Relaxed structures: NaReO4

Films of NaReO4 with (001) faces were cut to different thicknesses. Each has the bulk's composition, and bare surfaces. Indices refer to the conventional cell of the ordered crystal (I41/a). The in-plane lattice was held at the bulk's, and all atoms relaxed.

The (001) surface of NaReO4 (I41/a), 5.8 Å film, relaxed in r2SCAN (VASP):
12
Lattice="5.3354 0 0 0 5.3354 0 0 0 17.8677" pbc="T T F"
O 3.489 1.519 6.484
O 1.846 3.817 6.484
Re 2.668 2.668 7.48
Na 0 0 7.7
O 1.436 1.817 8.412
O 3.9 3.518 8.412
O 3.9 0.851 9.456
O 1.436 4.485 9.456
Na 0 2.668 10.168
Re 2.668 0 10.387
O 1.846 1.149 11.384
O 3.489 4.187 11.384

The (001) surface of NaReO4 (I41/a), 5.8 Å film, relaxed in PBEsol (VASP):
12
Lattice="5.3824 0 0 0 5.3824 0 0 0 17.8677" pbc="T T F"
O 3.517 1.548 6.492
O 1.865 3.834 6.492
Re 2.691 2.691 7.503
Na 0 0 7.698
O 1.458 1.826 8.433
O 3.924 3.556 8.433
O 3.924 0.865 9.435
O 1.458 4.517 9.435
Na 0 2.691 10.169
Re 2.691 0 10.364
O 1.865 1.143 11.375
O 3.517 4.239 11.375

The (001) surface of NaReO4 (I41/a), 8.7 Å film, relaxed in r2SCAN (VASP):
18
Lattice="5.3354 0 0 0 5.3354 0 0 0 20.7546" pbc="T T F"
O 3.469 1.5 6.47
O 1.867 3.835 6.47
Re 2.668 2.668 7.465
Na 0 0 7.644
O 1.428 1.853 8.413
O 3.907 3.482 8.413
O 3.893 0.779 9.409
O 1.442 4.556 9.409
Re 2.668 0 10.377
Na 0 2.668 10.377
O 1.889 1.225 11.346
O 3.447 4.11 11.346
O 4.521 1.24 12.342
O 0.815 4.096 12.342
Na 2.668 2.668 13.111
Re 0 0 13.29
O 1.167 0.801 14.285
O 4.168 4.534 14.285

The (001) surface of NaReO4 (I41/a), 8.7 Å film, relaxed in PBEsol (VASP):
18
Lattice="5.3824 0 0 0 5.3824 0 0 0 20.7546" pbc="T T F"
O 3.493 1.523 6.476
O 1.89 3.86 6.476
Re 2.691 2.691 7.482
Na 0 0 7.646
O 1.447 1.872 8.432
O 3.935 3.511 8.432
O 3.917 0.784 9.401
O 1.466 4.599 9.401
Re 2.691 0 10.377
Na 0 2.691 10.377
O 1.908 1.226 11.354
O 3.475 4.157 11.354
O 4.563 1.244 12.322
O 0.82 4.139 12.322
Na 2.691 2.691 13.108
Re 0 0 13.273
O 1.168 0.802 14.278
O 4.214 4.581 14.278

The (001) surface of NaReO4 (I41/a), 11.5 Å film, relaxed in r2SCAN (VASP):
24
Lattice="5.3354 0 0 0 5.3354 0 0 0 23.6416" pbc="T T F"
O 3.468 1.499 6.44
O 1.867 3.837 6.44
Re 2.668 2.668 7.434
Na 0 0 7.62
O 1.429 1.856 8.384
O 3.906 3.479 8.384
O 3.906 0.766 9.391
O 1.429 4.57 9.391
Na 0 2.668 10.328
Re 2.668 0 10.356
O 1.923 1.232 11.339
O 3.413 4.103 11.339
O 4.59 1.232 12.302
O 0.745 4.103 12.302
Re 0 0 13.285
Na 2.668 2.668 13.314
O 1.239 0.766 14.251
O 4.097 4.57 14.251
O 4.097 1.856 15.257
O 1.239 3.479 15.257
Na 2.668 0 16.022
Re 0 2.668 16.208
O 0.8 1.499 17.202
O 4.535 3.837 17.202

The (001) surface of NaReO4 (I41/a), 11.5 Å film, relaxed in PBEsol (VASP):
24
Lattice="5.3824 0 0 0 5.3824 0 0 0 23.6416" pbc="T T F"
O 3.493 1.524 6.471
O 1.889 3.859 6.471
Re 2.691 2.691 7.477
Na 0 0 7.641
O 1.45 1.872 8.429
O 3.933 3.511 8.429
O 3.93 0.771 9.396
O 1.452 4.611 9.396
Na 0 2.691 10.342
Re 2.691 0 10.368
O 1.943 1.232 11.36
O 3.439 4.15 11.36
O 4.635 1.232 12.281
O 0.748 4.15 12.281
Re 0 0 13.274
Na 2.691 2.691 13.3
O 1.239 0.771 14.246
O 4.143 4.611 14.246
O 4.141 1.872 15.212
O 1.242 3.511 15.212
Na 2.691 0 16.001
Re 0 2.691 16.165
O 0.802 1.524 17.17
O 4.58 3.859 17.17
